Relaxed structures: NiSi2

The crystal structure of NiSi2 was changed from fluorite to MoSi2 type or AlB2 type. The composition was held, and the atoms and the lattice relaxed within each structure's symmetry.

NiSi2 (I4/mmm), unstable to distortion according to a learned potential, relaxed in PBE:
{"group": "I4/mmm", "cell": {"a": 3.313, "c": 7.031}, "sites": [["Ni", "2a", 0, 0, 0], ["Si", "4e", 0, 0, 0.3321]]}
